Orthorhombic Hf3AgAu2Zn6 from first principles

This crystal was derived from ZrAgZn2 (Fm-3m) by replacing Zr by Hf, then replacing 66.7% of the Ag by Au in an ordered pattern.

How was it computed?
The geometry is from PBEsol (420 eV cutoff) under symmetry constraints. Values from the machine-learned potential PET-OMat-S follow a separate relaxation.

Computing times, on virtual CPUs of a shared AMD EPYC server
Method | k-points | One run
PBEsol | 7×7×7 | 1.7 min on 1 CPU
r2SCAN | 7×7×7 | 92 s on 1 CPU
PET-OMat-S | n/a | under 1 s on 1 CPU
One run is the wall time to compute the 12-atom cell from scratch, at fixed geometry with those k-points, plus any analysis of its bands, orbitals and charges, which differs between methods.

The density of states is a broadened average over interpolated bands, and can be 20% or more from the value at the Fermi level itself.

Where are the atoms?
{"space_group": "Immm (No. 71)", "abc_angstrom": [4.486, 6.327, 13.49], "angles": [90, 90, 90], "sites": [["Zn", "8l", 0, 0.2444, 0.1673], ["Zn", "4h", 0.5, 0.2391, 0], ["Hf", "4i", 0, 0, 0.3393], ["Hf", "2a", 0, 0, 0], ["Au", "4j", 0.5, 0, 0.1734], ["Ag", "2d", 0, 0.5, 0]]}

What does the calculation predict?
Property | PBEsol | PET-OMat-S
Formation energy (eV/atom) | −0.189 | −0.171
Volume per atom (Å³) | 15.96 | 16.74
Bulk modulus (GPa) | 133 | 112
Density of states within 0.4 eV of E_F (states/eV per atom) | 0.42 | n/a
Shear modulus (GPa) | 37 | 31
Debye temperature from elasticity (K) | 231 | 213

It has no band gap in PBEsol.

What is known of its stability?
At 0 K, PBEsol finds no imaginary vibration at the zone centre.